Trigonal CsCrS2 from first principles

This crystal was derived from KCrS2 (R-3m) by replacing K by Cs.

PBEsol: plane-wave DFT (our DFT code), gave the structure
HSE06: hybrid DFT (our DFT code), at the PBEsol geometry
PW91+U: all-electron DFT (FLEUR; U = 3.5 eV on Cr 3d (fully localised limit, J = 0)), at the PBEsol geometry
MACE-MPA-0: machine-learned potential, relaxed for itself

Computing times, on virtual CPUs of a shared Intel Xeon (Granite Rapids) server
Method | k-points | One run
PBEsol (our DFT code) | 11×11×11 | 3.4 min on 1 CPU
PW91+U (FLEUR) | 11×11×11 | not given
r2SCAN (our DFT code) | 11×11×11 | 2.1 min on 1 CPU
HSE06 (our DFT code) | 6×6×6 | 2.6 min on 2 CPUs
MACE-MPA-0 | n/a | under 1 s on 1 CPU
One run is the wall time to compute the 4-atom cell from scratch, at fixed geometry with those k-points, plus any analysis of its bands, orbitals and charges, which differs between methods.

The formation energy's elemental references include the S8 molecule. Bulk CsCrS2 was computed with parallel spins. At its relaxed geometry under PBEsol, the lower of two antiparallel starts ends within 15 meV per magnetic atom, so the true order is left open.

Property | Method and value
Band gap (eV) | PBEsol gives 0.65, HSE06 gives 2.23, PW91+U gives 1.52
Formation energy (eV/atom) | PBEsol gives −0.898, MACE-MPA-0 gives −0.823
Spin moment per atom (μB) | PBEsol gives 0.75, HSE06 gives 0.75, PW91+U gives 0.75
Volume per atom (Å³) | PBEsol gives 21.97, MACE-MPA-0 gives 22.91
Bulk modulus (GPa) | PBEsol gives 60, MACE-MPA-0 gives 50
Shear modulus (GPa) | PBEsol gives 36, MACE-MPA-0 gives 30
Debye temperature from elasticity (K) | PBEsol gives 327, MACE-MPA-0 gives 301
Highest TO phonon at Γ (cm⁻¹) | MACE-MPA-0 gives 297

In PBEsol the valence edge is mainly Cr d and S p; the conduction edge is mainly Cr d.

At 0 K, PBEsol in the program VASP finds no imaginary vibration at the zone centre.

The crystal is trigonal (R-3m). Its primitive cell in extended XYZ format, in Å:
4
Lattice="1.8371 3.182 0 -1.8371 3.182 0 0 -2.1213 7.5151" pbc="T T T"
S 0 4.243 1.194
S 0 0 6.321
Cs 0 2.121 3.758
Cr 0 0 0

Cr has 6 S at 2.43 Å.